Relaxed structures: Ta5W3

A uniaxial stress strained Ta5W3 along [001]. Positive strain is tensile. The atoms and the rest of the lattice relaxed, so that the only stress is the imposed one.

Ta5W3 (P4/mmm), relaxed in r2SCAN (VASP):
{"group": "P4/mmm", "cell": {"a": 3.248, "c": 13.029}, "sites": [["Ta", "1a", 0, 0, 0], ["Ta", "2g", 0, 0, 0.2439], ["Ta", "2h", 0.5, 0.5, 0.3788], ["W", "1b", 0, 0, 0.5], ["W", "2h", 0.5, 0.5, 0.1248]]}

Ta5W3 (P4/mmm), relaxed in PBEsol (VASP):
{"group": "P4/mmm", "cell": {"a": 3.225, "c": 12.941}, "sites": [["Ta", "1a", 0, 0, 0], ["Ta", "2g", 0, 0, 0.2447], ["Ta", "2h", 0.5, 0.5, 0.3783], ["W", "1b", 0, 0, 0.5], ["W", "2h", 0.5, 0.5, 0.1248]]}

Ta5W3 (P4/mmm), -0.8% uniaxial strain along [001], relaxed in r2SCAN (VASP):
{"group": "P4/mmm", "cell": {"a": 3.258, "c": 12.926}, "sites": [["Ta", "1a", 0, 0, 0], ["Ta", "2g", 0, 0, 0.2441], ["Ta", "2h", 0.5, 0.5, 0.3788], ["W", "1b", 0, 0, 0.5], ["W", "2h", 0.5, 0.5, 0.125]]}

Ta5W3 (P4/mmm), -0.8% uniaxial strain along [001], relaxed in PBEsol (VASP):
{"group": "P4/mmm", "cell": {"a": 3.234, "c": 12.837}, "sites": [["Ta", "1a", 0, 0, 0], ["Ta", "2g", 0, 0, 0.2448], ["Ta", "2h", 0.5, 0.5, 0.3783], ["W", "1b", 0, 0, 0.5], ["W", "2h", 0.5, 0.5, 0.1249]]}

Ta5W3 (P4/mmm), -1.6% uniaxial strain along [001], relaxed in r2SCAN (VASP):
{"group": "P4/mmm", "cell": {"a": 3.268, "c": 12.822}, "sites": [["Ta", "1a", 0, 0, 0], ["Ta", "2g", 0, 0, 0.2442], ["Ta", "2h", 0.5, 0.5, 0.3788], ["W", "1b", 0, 0, 0.5], ["W", "2h", 0.5, 0.5, 0.1252]]}

Ta5W3 (P4/mmm), -1.6% uniaxial strain along [001], relaxed in PBEsol (VASP):
{"group": "P4/mmm", "cell": {"a": 3.244, "c": 12.734}, "sites": [["Ta", "1a", 0, 0, 0], ["Ta", "2g", 0, 0, 0.245], ["Ta", "2h", 0.5, 0.5, 0.3782], ["W", "1b", 0, 0, 0.5], ["W", "2h", 0.5, 0.5, 0.1251]]}

Ta5W3 (P4/mmm), -2.4% uniaxial strain along [001], relaxed in r2SCAN (VASP):
{"group": "P4/mmm", "cell": {"a": 3.278, "c": 12.718}, "sites": [["Ta", "1a", 0, 0, 0], ["Ta", "2g", 0, 0, 0.2444], ["Ta", "2h", 0.5, 0.5, 0.3787], ["W", "1b", 0, 0, 0.5], ["W", "2h", 0.5, 0.5, 0.1253]]}

Ta5W3 (P4/mmm), -2.4% uniaxial strain along [001], relaxed in PBEsol (VASP):
{"group": "P4/mmm", "cell": {"a": 3.253, "c": 12.63}, "sites": [["Ta", "1a", 0, 0, 0], ["Ta", "2g", 0, 0, 0.2452], ["Ta", "2h", 0.5, 0.5, 0.3781], ["W", "1b", 0, 0, 0.5], ["W", "2h", 0.5, 0.5, 0.1251]]}

Ta5W3 (P4/mmm), -2.4% uniaxial strain along [001], other dimensions held, relaxed in r2SCAN (VASP):
{"group": "P4/mmm", "cell": {"a": 3.248, "c": 12.718}, "sites": [["Ta", "1a", 0, 0, 0], ["Ta", "2g", 0, 0, 0.2447], ["Ta", "2h", 0.5, 0.5, 0.3785], ["W", "1b", 0, 0, 0.5], ["W", "2h", 0.5, 0.5, 0.1252]]}

Ta5W3 (P4/mmm), -2.4% uniaxial strain along [001], other dimensions held, relaxed in PBEsol (VASP):
{"group": "P4/mmm", "cell": {"a": 3.225, "c": 12.63}, "sites": [["Ta", "1a", 0, 0, 0], ["Ta", "2g", 0, 0, 0.2454], ["Ta", "2h", 0.5, 0.5, 0.378], ["W", "1b", 0, 0, 0.5], ["W", "2h", 0.5, 0.5, 0.1251]]}
